Relaxed structures: LaVGe3

In LaVGe3, one La atom in 6 was replaced by K or Ba. All runs used one cell of 30 atoms, in which the atoms and the lattice relaxed.

LaVGe3 (P63/mmc), relaxed in r2SCAN (VASP):
{"group": "P6_3/mmc", "cell": {"a": 6.264, "c": 5.673}, "sites": [["Ge", "6h", 0.1944, 0.3887, 0.75], ["La", "2c", "1/3", "2/3", 0.25], ["V", "2a", 0, 0, 0]]}

LaVGe3 (P63/mmc), relaxed in PBEsol (Quantum ESPRESSO):
{"group": "P6_3/mmc", "cell": {"a": 6.226, "c": 5.575}, "sites": [["Ge", "6h", 0.1937, 0.3873, 0.25], ["La", "2d", "1/3", "2/3", 0.75], ["V", "2a", 0, 0, 0]]}

K substituting for La in LaVGe3 (P63/mmc), 1 in 6, relaxed in r2SCAN (VASP):
{"group": "R32", "cell": {"a": 10.853, "c": 17.049}, "sites": [["Ge", "9d", 0, 0.5271, 0], ["Ge", "9e", 0, 0.1392, 0.5], ["Ge", "18f", 0.0003, 0.1397, 0.1663], ["Ge", "18f", 0.0034, 0.5295, 0.6663], ["K", "3a", 0, 0, 0], ["La", "6c", 0, 0, 0.3332], ["La", "9e", 0, 0.6659, 0.5], ["V", "18f", 0.0004, 0.3341, 0.2503]]}

K substituting for La in LaVGe3 (P63/mmc), 1 in 6, relaxed in PBEsol (Quantum ESPRESSO):
{"group": "R32", "cell": {"a": 10.785, "c": 16.755}, "sites": [["Ge", "9d", 0, 0.5271, 0], ["Ge", "9e", 0, 0.1395, 0.5], ["Ge", "18f", 0.0002, 0.14, 0.166], ["Ge", "18f", 0.0035, 0.5287, 0.6663], ["K", "3a", 0, 0, 0], ["La", "6c", 0, 0, 0.333], ["La", "9e", 0, 0.6661, 0.5], ["V", "18f", 0.0001, 0.3326, 0.4164]]}

Ba substituting for La in LaVGe3 (P63/mmc), 1 in 6, relaxed in r2SCAN (VASP):
{"group": "R32", "cell": {"a": 10.896, "c": 17.087}, "sites": [["Ba", "3a", 0, 0, 0], ["Ge", "9d", 0, 0.5258, 0], ["Ge", "9e", 0, 0.1393, 0.5], ["Ge", "18f", 0.0001, 0.1404, 0.1692], ["Ge", "18f", 0.0023, 0.53, 0.3338], ["La", "6c", 0, 0, 0.3343], ["La", "9e", 0, 0.6665, 0.5], ["V", "18f", 0.0003, 0.3351, 0.7498]]}

Ba substituting for La in LaVGe3 (P63/mmc), 1 in 6, relaxed in PBEsol (Quantum ESPRESSO):
{"group": "R32", "cell": {"a": 10.827, "c": 16.787}, "sites": [["Ba", "3a", 0, 0, 0], ["Ge", "9d", 0, 0.5253, 0], ["Ge", "9e", 0, 0.1398, 0.5], ["Ge", "18f", 0.0001, 0.1408, 0.1692], ["Ge", "18f", 0.0022, 0.5291, 0.3339], ["La", "6c", 0, 0, 0.3342], ["La", "9e", 0, 0.6667, 0.5], ["V", "18f", 0.0002, 0.3351, 0.7498]]}
